Relaxed structures: TiNb4

A uniaxial stress strained TiNb4 along [100]. Positive strain is tensile. Indices refer to the conventional cell of the ordered crystal (C2/m). On the cubic axes of the simpler crystal in which Ti and Nb aren't told apart, [100] is of the type <322>. The atoms and the rest of the lattice relaxed, so that the only stress is the imposed one.

TiNb4 (C2/m), relaxed in PBEsol:
{"group": "C2/m", "cell": {"a": 13.644, "b": 4.584, "c": 2.796, "beta": 98.6}, "sites": [["Nb", "4i", 0.0984, 0.5, 0.4239], ["Nb", "4i", 0.1993, 0, 0.7936], ["Ti", "2a", 0, 0, 0]]}

TiNb4 (C2/m), relaxed in r2SCAN+rVV10:
{"group": "C2/m", "cell": {"a": 13.792, "b": 4.607, "c": 2.813, "beta": 98.69}, "sites": [["Nb", "4i", 0.0982, 0.5, 0.4293], ["Nb", "4i", 0.1993, 0, 0.7933], ["Ti", "2a", 0, 0, 0]]}

TiNb4 (C2/m), relaxed in HSE06:
{"group": "C2/m", "cell": {"a": 13.887, "b": 4.567, "c": 2.822, "beta": 99.15}, "sites": [["Nb", "4i", 0.0974, 0.5, 0.4395], ["Nb", "4i", 0.1992, 0, 0.7922], ["Ti", "2a", 0, 0, 0]]}

TiNb4 (C2/m), -1.6% uniaxial strain along [100], relaxed in r2SCAN:
{"group": "C2/m", "cell": {"a": 13.618, "b": 4.649, "c": 2.832, "beta": 98.35}, "sites": [["Nb", "4i", 0.0986, 0.5, 0.4272], ["Nb", "4i", 0.1994, 0, 0.792], ["Ti", "2a", 0, 0, 0]]}

TiNb4 (C2/m), -1.6% uniaxial strain along [100], relaxed in PBEsol:
{"group": "C2/m", "cell": {"a": 13.425, "b": 4.611, "c": 2.811, "beta": 98.27}, "sites": [["Nb", "4i", 0.0987, 0.5, 0.422], ["Nb", "4i", 0.1993, 0, 0.7927], ["Ti", "2a", 0, 0, 0]]}

TiNb4 (C2/m), -1.6% uniaxial strain along [100], relaxed in r2SCAN+rVV10:
{"group": "C2/m", "cell": {"a": 13.577, "b": 4.638, "c": 2.824, "beta": 98.33}, "sites": [["Nb", "4i", 0.0986, 0.5, 0.4268], ["Nb", "4i", 0.1993, 0, 0.792], ["Ti", "2a", 0, 0, 0]]}

TiNb4 (C2/m), -1.6% uniaxial strain along [100], relaxed in HSE06:
{"group": "C2/m", "cell": {"a": 13.664, "b": 4.593, "c": 2.834, "beta": 98.94}, "sites": [["Nb", "4i", 0.0977, 0.5, 0.4365], ["Nb", "4i", 0.1993, 0, 0.7908], ["Ti", "2a", 0, 0, 0]]}

TiNb4 (C2/m), -0.8% uniaxial strain along [100], relaxed in r2SCAN:
{"group": "C2/m", "cell": {"a": 13.729, "b": 4.634, "c": 2.825, "beta": 98.55}, "sites": [["Nb", "4i", 0.0984, 0.5, 0.4288], ["Nb", "4i", 0.1993, 0, 0.7926], ["Ti", "2a", 0, 0, 0]]}

TiNb4 (C2/m), -0.8% uniaxial strain along [100], relaxed in PBEsol:
{"group": "C2/m", "cell": {"a": 13.534, "b": 4.598, "c": 2.803, "beta": 98.46}, "sites": [["Nb", "4i", 0.0986, 0.5, 0.4231], ["Nb", "4i", 0.1993, 0, 0.7931], ["Ti", "2a", 0, 0, 0]]}

TiNb4 (C2/m), -0.8% uniaxial strain along [100], relaxed in r2SCAN+rVV10:
{"group": "C2/m", "cell": {"a": 13.688, "b": 4.622, "c": 2.818, "beta": 98.52}, "sites": [["Nb", "4i", 0.0984, 0.5, 0.4282], ["Nb", "4i", 0.1993, 0, 0.7926], ["Ti", "2a", 0, 0, 0]]}

TiNb4 (C2/m), -0.8% uniaxial strain along [100], relaxed in HSE06:
{"group": "C2/m", "cell": {"a": 13.776, "b": 4.579, "c": 2.828, "beta": 99.08}, "sites": [["Nb", "4i", 0.0976, 0.5, 0.438], ["Nb", "4i", 0.1992, 0, 0.7913], ["Ti", "2a", 0, 0, 0]]}

TiNb4 (C2/m), +0.8% uniaxial strain along [100], relaxed in r2SCAN:
{"group": "C2/m", "cell": {"a": 13.951, "b": 4.602, "c": 2.815, "beta": 98.86}, "sites": [["Nb", "4i", 0.0981, 0.5, 0.431], ["Nb", "4i", 0.1993, 0, 0.7942], ["Ti", "2a", 0, 0, 0]]}

TiNb4 (C2/m), +0.8% uniaxial strain along [100], relaxed in PBEsol:
{"group": "C2/m", "cell": {"a": 13.752, "b": 4.568, "c": 2.79, "beta": 98.74}, "sites": [["Nb", "4i", 0.0983, 0.5, 0.4246], ["Nb", "4i", 0.1993, 0, 0.7942], ["Ti", "2a", 0, 0, 0]]}

TiNb4 (C2/m), +0.8% uniaxial strain along [100], relaxed in r2SCAN+rVV10:
{"group": "C2/m", "cell": {"a": 13.909, "b": 4.592, "c": 2.807, "beta": 98.84}, "sites": [["Nb", "4i", 0.0981, 0.5, 0.4303], ["Nb", "4i", 0.1992, 0, 0.794], ["Ti", "2a", 0, 0, 0]]}

TiNb4 (C2/m), +0.8% uniaxial strain along [100], relaxed in HSE06:
{"group": "C2/m", "cell": {"a": 13.998, "b": 4.56, "c": 2.812, "beta": 99.17}, "sites": [["Nb", "4i", 0.0973, 0.5, 0.4405], ["Nb", "4i", 0.1992, 0, 0.7931], ["Ti", "2a", 0, 0, 0]]}

TiNb4 (C2/m), +1.6% uniaxial strain along [100], relaxed in r2SCAN:
{"group": "C2/m", "cell": {"a": 14.061, "b": 4.587, "c": 2.811, "beta": 99.01}, "sites": [["Nb", "4i", 0.0979, 0.5, 0.4317], ["Nb", "4i", 0.1993, 0, 0.7948], ["Ti", "2a", 0, 0, 0]]}

TiNb4 (C2/m), +1.6% uniaxial strain along [100], relaxed in PBEsol:
{"group": "C2/m", "cell": {"a": 13.861, "b": 4.552, "c": 2.785, "beta": 98.86}, "sites": [["Nb", "4i", 0.0982, 0.5, 0.4252], ["Nb", "4i", 0.1993, 0, 0.7947], ["Ti", "2a", 0, 0, 0]]}

TiNb4 (C2/m), +1.6% uniaxial strain along [100], relaxed in r2SCAN+rVV10:
{"group": "C2/m", "cell": {"a": 14.019, "b": 4.577, "c": 2.802, "beta": 98.98}, "sites": [["Nb", "4i", 0.0979, 0.5, 0.4309], ["Nb", "4i", 0.1992, 0, 0.7947], ["Ti", "2a", 0, 0, 0]]}

TiNb4 (C2/m), +1.6% uniaxial strain along [100], relaxed in HSE06:
{"group": "C2/m", "cell": {"a": 14.109, "b": 4.545, "c": 2.809, "beta": 99.27}, "sites": [["Nb", "4i", 0.0971, 0.5, 0.4416], ["Nb", "4i", 0.1992, 0, 0.7936], ["Ti", "2a", 0, 0, 0]]}

TiNb4 (C2/m), +1.6% uniaxial strain along [100], other dimensions held, relaxed in r2SCAN:
{"group": "C2/m", "cell": {"a": 14.061, "b": 4.619, "c": 2.821, "beta": 98.84}, "sites": [["Nb", "4i", 0.098, 0.5, 0.4318], ["Nb", "4i", 0.1993, 0, 0.7947], ["Ti", "2a", 0, 0, 0]]}

TiNb4 (C2/m), +1.6% uniaxial strain along [100], other dimensions held, relaxed in PBEsol:
{"group": "C2/m", "cell": {"a": 13.861, "b": 4.584, "c": 2.797, "beta": 98.73}, "sites": [["Nb", "4i", 0.0983, 0.5, 0.4254], ["Nb", "4i", 0.1994, 0, 0.7947], ["Ti", "2a", 0, 0, 0]]}

TiNb4 (C2/m), +1.6% uniaxial strain along [100], other dimensions held, relaxed in r2SCAN+rVV10:
{"group": "C2/m", "cell": {"a": 14.019, "b": 4.607, "c": 2.812, "beta": 98.83}, "sites": [["Nb", "4i", 0.098, 0.5, 0.4312], ["Nb", "4i", 0.1993, 0, 0.7946], ["Ti", "2a", 0, 0, 0]]}

TiNb4 (C2/m), +1.6% uniaxial strain along [100], other dimensions held, relaxed in HSE06:
{"group": "C2/m", "cell": {"a": 14.109, "b": 4.566, "c": 2.824, "beta": 99.34}, "sites": [["Nb", "4i", 0.0972, 0.5, 0.4419], ["Nb", "4i", 0.1992, 0, 0.7937], ["Ti", "2a", 0, 0, 0]]}
